Crystal record: HgZnF4 (Cmmm)

HgZnF4 was built from CdZnF4 (Cmmm; itself made from ZnF2 by substitution) by replacing Cd by Hg.

Method
We optimised the atoms and lattice with plane-wave LDA in VASP, keeping the symmetry. We then ran the hybrid HSE06@PBE (GPAW) and PBEsol (GPAW) on the result. For comparison we relaxed it with the machine-learned potential SevenNet-0.

Computing times, on virtual CPUs of a shared server
Method | k-points | One run
LDA (VASP) | 7×7×11 | not given
PBEsol (GPAW) | 7×7×11 | 11 min on 2 CPUs
HSE06@PBE (GPAW) | 4×4×6 | 3.7 min on 6 CPUs
SevenNet-0 | n/a | under 1 s on 1 CPU
One run is the wall time to compute the 6-atom cell from scratch, at fixed geometry with those k-points, plus any analysis of its bands, orbitals and charges, which differs between methods.

Spin-orbit coupling is left out of the properties listed below, though the crystal holds Hg.

Structure
The crystal is orthorhombic (Cmmm). Its primitive cell in POSCAR format:
HgZnF4
1.0
3.5387 -3.4963 0
3.5387 3.4963 0
0 0 3.2719
F Zn Hg
4 1 1
Direct
0.3216 0.6784 0
0.7752 0.7752 0.5
0.6784 0.3216 0
0.2248 0.2248 0.5
0.5 0.5 0.5
0 0 0

Zn has 6 F at 1.95 to 2.06 Å; Hg has 6 F at 2.25 to 2.28 Å.

Stability
At 0 K, SevenNet-0 finds no imaginary vibration in a supercell of 48 atoms.

Properties
Property | Method and value
Band gap (eV) | LDA gives 1.14, HSE06@PBE gives 3.46, PBEsol gives 1.31
Formation energy (eV/atom) | LDA gives −1.991, SevenNet-0 gives −1.807
Volume per atom (Å³) | LDA gives 13.49, SevenNet-0 gives 14.72
Bulk modulus (GPa) | SevenNet-0 gives 85
Harmonic-mean electron mass (m_e) | LDA gives 0.391
Harmonic-mean hole mass (m_e) | LDA gives 2.34

In LDA the gap is direct; the valence edge is mainly F p, Zn d and Hg d; the conduction edge is mainly Hg s and Zn s.